Computed properties of CsRbP2F8 (C2)

This crystal was derived from CsAsF4 (C2) by replacing 50% of the Cs by Rb in an ordered pattern, then replacing As by P.

Method
PBEsol: plane-wave DFT (our DFT code), gave the structure
HSE06: hybrid DFT (our DFT code), at the PBEsol geometry
SevenNet-l3i5+D3(BJ): machine-learned potential, relaxed for itself

Computing times, on virtual CPUs of a shared AMD EPYC server
Method | k-points | One run
PBEsol (our DFT code) | 6×6×3 | 54 s on 1 CPU
r2SCAN (our DFT code) | 6×6×3 | 42 s on 1 CPU
TASK (VASP) | 6×6×3 | not given
PBE0 (VASP) | 3×3×2 | not given
HSE06 (our DFT code) | 3×3×2 | 50 s on 1 CPU
HSE06+BSE (VASP) | 5×5×3 | not given
SevenNet-l3i5+D3(BJ) | n/a | under 1 s on 1 CPU
One run is the wall time to compute the 12-atom cell from scratch, at fixed geometry with those k-points, plus any analysis of its bands, orbitals and charges, which differs between methods. The time of a method with +BSE in its name includes its semilocal bands and screening, but not the run whose gap it borrows.

The formation energy's elemental references include orthorhombic P.

Structure
The crystal is monoclinic (C2). Its primitive cell in extended XYZ format, in Å:
12
Lattice="0 -4.9368 0 2.2539 2.4684 5.3488 -8.4922 0 1.1422" pbc="T T T"
F -5.041 0.095 5.35
F -0.616 -2.35 4.669
F -5.623 0.118 1.822
F -1.198 -2.374 1.141
F -4.055 0.929 3.386
F 0.231 -1.383 2.711
F -6.469 1.085 3.78
F -2.183 -1.539 3.105
P -5.332 -0.054 3.589
P -0.906 -2.523 2.902
Rb 0 -4.854 0
Cs -4.246 -2.367 0.571

Stability
At 0 K, PBEsol finds no imaginary vibration at the zone centre.

Properties
Property | Method and value
Band gap (eV) | PBEsol gives 4.42, HSE06 gives 5.95
Formation energy (eV/atom) | PBEsol gives −2.533, SevenNet-l3i5+D3(BJ) gives −2.585
Volume per atom (Å³) | PBEsol gives 19.75, SevenNet-l3i5+D3(BJ) gives 19.70
Mean static permittivity | PBEsol gives 6.8
Bulk modulus (GPa) | PBEsol gives 13, SevenNet-l3i5+D3(BJ) gives 16

In PBEsol the gap is indirect; the valence edge is mainly F p and P s. Local-orbital LDA in the program CP2K disagrees on the volume per atom, giving 17.72 Å³. Excitons were added by the Bethe-Salpeter equation (HSE06+BSE, in VASP), on PBEsol bands moved rigidly to the gap of HSE06. In tests, such excitons' binding energies lay up to 35% above those of published calculations. The ions are held still. In a polar crystal their screening weakens the real binding, at times severalfold if it is well under 1 eV. The equation's k-mesh and limited bands can put its refractive index 5% off, or 10% near the absorption edge. HSE06's gap is often 1 to 3 eV too narrow in a wide-gap crystal, and about 1 eV in a thin film, which puts the excitons too low by as much, and an index up to 15% too high. In HSE06+BSE, the lowest direct exciton's binding energy is 2.14 eV, the lowest bright exciton's energy is 3.92 eV and the mean refractive index at 589 nm is 1.57. The binding energy counts from the smallest direct gap, and that exciton is bright.